Nb3Co3Cu4 (P3m1)

Nb3Co3Cu4 was modelled from Ti3Co3Cu4 (P3m1; itself made from Ti by substitution) by replacing Ti by Nb.

Structure relaxed by PBEsol in the program VASP. Also run on that structure: r2SCAN (VASP). Relaxed separately: the machine-learned potential PET-OMat-S.

Computing times, on virtual CPUs of a shared Intel Xeon server
Method | k-points | One run
PBEsol (VASP) | 14×14×2 | 2.7 min on 12 CPUs
r2SCAN (VASP) | 14×14×2 | 9.9 min on 12 CPUs
PET-OMat-S | n/a | under 1 s on 1 CPU
One run is the wall time to compute the 10-atom cell from scratch, at fixed geometry with those k-points, plus any analysis of its bands, orbitals and charges, which differs between methods.

The density of states is a broadened average over interpolated bands, and can be 20% or more from the value at the Fermi level itself. The spins were started parallel, and another order may lie lower.

The crystal is trigonal (P3m1). Its primitive cell in extended XYZ format, in Å:
10
Lattice="2.649 0 0 -1.3245 2.2941 0 0 0 21.7064" pbc="T T T"
Nb 0 1.529 1.175
Nb 0 1.529 9.57
Nb 0 1.529 14.26
Co 1.325 0.765 3.411
Co 0 1.529 5.245
Co 0 1.529 18.572
Cu 1.325 0.765 7.248
Cu 1.325 0.765 11.914
Cu 1.325 0.765 16.582
Cu 1.325 0.765 20.557

Formation energy (eV/atom): PBEsol gives 0.260, PET-OMat-S gives 0.263
Spin moment per atom (μB): PBEsol gives 0.45, r2SCAN gives 0.52
Volume per atom (Å³): PBEsol gives 13.19, PET-OMat-S gives 13.86
Density of states at E_F (states/eV per atom): PBEsol gives 0.91, r2SCAN gives 0.67

It has no band gap in PBEsol, and the states at the Fermi level are mainly Co d and Nb d.

At 0 K, PET-OMat-S finds almost no stiffness against one strain. In PBEsol it is unstable against its elements.